Relaxed structures: BiCrO3

A uniaxial stress strained BiCrO3 along [0001]. Positive strain is tensile. Indices refer to the conventional cell of the ordered crystal (R32). The atoms and the rest of the lattice relaxed, so that the only stress is the imposed one.

BiCrO3 (R32), spin-polarized, relaxed in PBEsol:
{"group": "R32", "cell": {"a": 5.608, "c": 13.928}, "sites": [["Bi", "6c", 0, 0, 0.1114], ["Cr", "6c", 0, 0, 0.3991], ["O", "9d", 0, 0.6568, 0], ["O", "9e", 0, 0.2526, 0.5]]}

BiCrO3 (R32), -1% uniaxial strain along [0001], spin-polarized, relaxed in PBEsol:
{"group": "R32", "cell": {"a": 5.625, "c": 13.788}, "sites": [["Bi", "6c", 0, 0, 0.1127], ["Cr", "6c", 0, 0, 0.3988], ["O", "9d", 0, 0.6585, 0], ["O", "9e", 0, 0.2517, 0.5]]}

BiCrO3 (R32), -2% uniaxial strain along [0001], spin-polarized, relaxed in PBEsol:
{"group": "R32", "cell": {"a": 5.643, "c": 13.649}, "sites": [["Bi", "6c", 0, 0, 0.114], ["Cr", "6c", 0, 0, 0.3984], ["O", "9d", 0, 0.6603, 0], ["O", "9e", 0, 0.2509, 0.5]]}

BiCrO3 (R32), -3% uniaxial strain along [0001], spin-polarized, relaxed in PBEsol:
{"group": "R32", "cell": {"a": 5.661, "c": 13.51}, "sites": [["Bi", "6c", 0, 0, 0.1154], ["Cr", "6c", 0, 0, 0.3979], ["O", "9d", 0, 0.6621, 0], ["O", "9e", 0, 0.2501, 0.5]]}

BiCrO3 (R32), -3% uniaxial strain along [0001], other dimensions held, spin-polarized, relaxed in PBEsol:
{"group": "R32", "cell": {"a": 5.608, "c": 13.51}, "sites": [["Bi", "6c", 0, 0, 0.1148], ["Cr", "6c", 0, 0, 0.3976], ["O", "9d", 0, 0.6594, 0], ["O", "9e", 0, 0.251, 0.5]]}
